Sc6AlN7 (R-3m)

Sc6AlN7 was built from Sc6InN7 (R-3m; itself made from ScN by substitution) by replacing In by Al.

The geometry is from PBE (Quantum ESPRESSO, 50 Ry cutoff) under symmetry constraints. Single-point runs followed with r2SCAN (VASP). Values from the machine-learned potential PET-OMAD-S+D3(BJ) follow a separate relaxation.

Computing times, on virtual CPUs of a shared server
Method | k-points | One run
PBE (Quantum ESPRESSO) | 9×9×9 | 4.3 min on 8 CPUs
r2SCAN (VASP) | 9×9×9 | not given
PET-OMAD-S+D3(BJ) | n/a | under 1 s on 1 CPU
One run is the wall time to compute the 14-atom cell from scratch, at fixed geometry with those k-points, plus any analysis of its bands, orbitals and charges, which differs between methods.

Property | PBE | PET-OMAD-S+D3(BJ) | r2SCAN
Band gap (eV) | 0.11 | n/a | 0.47
Formation energy (eV/atom) | −1.790 | −2.104 | n/a
Volume per atom (Å³) | 11.05 | 10.46 | n/a
Bulk modulus (GPa) | n/a | 223 | n/a

A sample of this composition has been made, with a cell that fits Fm-3m (Höglund et al., 2009).

At 0 K, PET-OMAD-S+D3(BJ) finds no imaginary vibration in a supercell of 56 atoms.

The crystal is trigonal, R-3m (No. 166, hexagonal axes), with a = 3.154 Å, c = 53.896 Å. Its sites are N 6c (0, 0, 0.3544), 6c (0, 0, 0.0696), 6c (0, 0, 0.2152), 3b (0, 0, 1/2); Sc 6c (0, 0, 0.2881), 6c (0, 0, 0.4272), 6c (0, 0, 0.1424); Al 3a (0, 0, 0). Sc has 6 N at 2.24 Å; Al has 6 N at 2.14 Å.